Relaxed structures: AgBiSnS4

In AgBiSnS4, one Sn atom in 4 was replaced by Ga or Sb. All runs used one cell of 28 atoms, in which the atoms and the lattice relaxed.

AgBiSnS4 (Imma), relaxed in r2SCAN+D3(BJ)-ATM (our DFT code):
{"group": "Imma", "cell": {"a": 7.727, "b": 7.901, "c": 11.137}, "sites": [["Ag", "4e", 0, 0.25, 0.6272], ["Bi", "4a", 0, 0, 0], ["S", "8h", 0, 0.0246, 0.2522], ["S", "8i", 0.2477, 0.25, 0.4777], ["Sn", "4c", 0.25, 0.25, 0.25]]}

Ga substituting for Sn in AgBiSnS4 (Imma), 1 in 4, relaxed in r2SCAN (our DFT code):
{"group": "P2/m", "cell": {"a": 7.702, "b": 7.863, "c": 11.109, "beta": 90.38}, "sites": [["Ag", "2m", 0.2575, 0, 0.8857], ["Ag", "2n", 0.243, 0.5, 0.6252], ["Bi", "4o", 0.2441, 0.2516, 0.2449], ["Ga", "1b", 0, 0.5, 0], ["S", "2m", 0.0078, 0, 0.7307], ["S", "2m", 0.4999, 0, 0.2704], ["S", "2n", 0.0055, 0.5, 0.782], ["S", "2n", 0.4997, 0.5, 0.77], ["S", "4o", 0.2451, 0.2794, 0.9983], ["S", "4o", 0.2491, 0.2263, 0.5015], ["Sn", "1c", 0, 0, 0.5], ["Sn", "1e", 0.5, 0.5, 0], ["Sn", "1g", 0.5, 0, 0.5]]}

Ga substituting for Sn in AgBiSnS4 (Imma), 1 in 4, relaxed in PBEsol (our DFT code):
{"group": "P2/m", "cell": {"a": 7.692, "b": 7.762, "c": 10.96, "beta": 90.28}, "sites": [["Ag", "2m", 0.2563, 0, 0.8848], ["Ag", "2n", 0.2438, 0.5, 0.6271], ["Bi", "4o", 0.2441, 0.2511, 0.2454], ["Ga", "1b", 0, 0.5, 0], ["S", "2m", 0.0092, 0, 0.7334], ["S", "2m", 0.4987, 0, 0.7327], ["S", "2n", 0.0065, 0.5, 0.7797], ["S", "2n", 0.4993, 0.5, 0.7671], ["S", "4o", 0.2438, 0.2782, 0.9961], ["S", "4o", 0.2492, 0.2291, 0.5035], ["Sn", "1c", 0, 0, 0.5], ["Sn", "1e", 0.5, 0.5, 0], ["Sn", "1g", 0.5, 0, 0.5]]}

Ga substituting for Sn in AgBiSnS4 (Imma), 1 in 4, relaxed in r2SCAN+D3(BJ)-ATM (our DFT code):
{"group": "P2/m", "cell": {"a": 7.657, "b": 7.819, "c": 11.084, "beta": 90.4}, "sites": [["Ag", "2m", 0.2573, 0, 0.8866], ["Ag", "2n", 0.2427, 0.5, 0.6244], ["Bi", "4o", 0.2441, 0.2515, 0.245], ["Ga", "1b", 0, 0.5, 0], ["S", "2m", 0.0093, 0, 0.7308], ["S", "2m", 0.4987, 0, 0.7297], ["S", "2n", 0.0067, 0.5, 0.7817], ["S", "2n", 0.4987, 0.5, 0.7698], ["S", "4o", 0.2446, 0.279, 0.9983], ["S", "4o", 0.2491, 0.2273, 0.5012], ["Sn", "1c", 0, 0, 0.5], ["Sn", "1e", 0.5, 0.5, 0], ["Sn", "1g", 0.5, 0, 0.5]]}

Ga substituting for Sn in AgBiSnS4 (Imma), 1 in 4, relaxed in LDA (CP2K):
{"group": "P2/m", "cell": {"a": 7.644, "b": 7.705, "c": 10.882, "beta": 90.29}, "sites": [["Ag", "2m", 0.2559, 0, 0.8843], ["Ag", "2n", 0.2442, 0.5, 0.6275], ["Bi", "4o", 0.2442, 0.251, 0.2458], ["Ga", "1b", 0, 0.5, 0], ["S", "2m", 0.0103, 0, 0.7337], ["S", "2m", 0.4974, 0, 0.7328], ["S", "2n", 0.0074, 0.5, 0.7792], ["S", "2n", 0.4982, 0.5, 0.767], ["S", "4o", 0.2433, 0.2783, 0.9954], ["S", "4o", 0.2492, 0.2293, 0.5041], ["Sn", "1c", 0, 0, 0.5], ["Sn", "1e", 0.5, 0.5, 0], ["Sn", "1g", 0.5, 0, 0.5]]}

Sb substituting for Sn in AgBiSnS4 (Imma), 1 in 4, relaxed in r2SCAN (our DFT code):
{"group": "P2/m", "cell": {"a": 7.779, "b": 7.957, "c": 11.192, "beta": 90.51}, "sites": [["Ag", "2m", 0.2564, 0, 0.8746], ["Ag", "2n", 0.2517, 0.5, 0.6202], ["Bi", "4o", 0.2482, 0.2505, 0.2506], ["S", "2m", 0.0036, 0, 0.7267], ["S", "2m", 0.4988, 0, 0.2734], ["S", "2n", 0.0027, 0.5, 0.7651], ["S", "2n", 0.4989, 0.5, 0.2285], ["S", "4o", 0.2503, 0.2245, 0.5008], ["S", "4o", 0.2562, 0.2725, 0.9962], ["Sb", "1b", 0, 0.5, 0], ["Sn", "1c", 0, 0, 0.5], ["Sn", "1e", 0.5, 0.5, 0], ["Sn", "1g", 0.5, 0, 0.5]]}

Sb substituting for Sn in AgBiSnS4 (Imma), 1 in 4, relaxed in PBEsol (our DFT code):
{"group": "P2/m", "cell": {"a": 7.755, "b": 7.851, "c": 11.048, "beta": 90.68}, "sites": [["Ag", "2m", 0.2573, 0, 0.8727], ["Ag", "2n", 0.2525, 0.5, 0.621], ["Bi", "4o", 0.2472, 0.2508, 0.25], ["S", "2m", 0.0053, 0, 0.7298], ["S", "2m", 0.4988, 0, 0.2701], ["S", "2n", 0.0058, 0.5, 0.7626], ["S", "2n", 0.4999, 0.5, 0.7687], ["S", "4o", 0.2504, 0.2272, 0.5026], ["S", "4o", 0.2563, 0.2694, 0.9944], ["Sb", "1b", 0, 0.5, 0], ["Sn", "1c", 0, 0, 0.5], ["Sn", "1e", 0.5, 0.5, 0], ["Sn", "1g", 0.5, 0, 0.5]]}

Sb substituting for Sn in AgBiSnS4 (Imma), 1 in 4, relaxed in r2SCAN+D3(BJ)-ATM (our DFT code):
{"group": "P2/m", "cell": {"a": 7.739, "b": 7.918, "c": 11.147, "beta": 90.55}, "sites": [["Ag", "2m", 0.2564, 0, 0.8753], ["Ag", "2n", 0.2521, 0.5, 0.6192], ["Bi", "4o", 0.248, 0.2505, 0.2504], ["S", "2m", 0.0045, 0, 0.7272], ["S", "2m", 0.4995, 0, 0.273], ["S", "2n", 0.0039, 0.5, 0.7647], ["S", "2n", 0.4998, 0.5, 0.2288], ["S", "4o", 0.2503, 0.2251, 0.501], ["S", "4o", 0.2563, 0.2717, 0.9962], ["Sb", "1b", 0, 0.5, 0], ["Sn", "1c", 0, 0, 0.5], ["Sn", "1e", 0.5, 0.5, 0], ["Sn", "1g", 0.5, 0, 0.5]]}

Sb substituting for Sn in AgBiSnS4 (Imma), 1 in 4, relaxed in LDA (CP2K):
{"group": "P2/m", "cell": {"a": 7.722, "b": 7.783, "c": 10.967, "beta": 90.82}, "sites": [["Ag", "2m", 0.258, 0, 0.8717], ["Ag", "2n", 0.2534, 0.5, 0.6209], ["Bi", "4o", 0.247, 0.251, 0.25], ["S", "2m", 0.0066, 0, 0.7302], ["S", "2m", 0.4995, 0, 0.2702], ["S", "2n", 0.0065, 0.5, 0.76], ["S", "2n", 0.4991, 0.5, 0.7681], ["S", "4o", 0.2505, 0.2272, 0.5032], ["S", "4o", 0.2586, 0.2677, 0.9939], ["Sb", "1b", 0, 0.5, 0], ["Sn", "1c", 0, 0, 0.5], ["Sn", "1e", 0.5, 0.5, 0], ["Sn", "1g", 0.5, 0, 0.5]]}
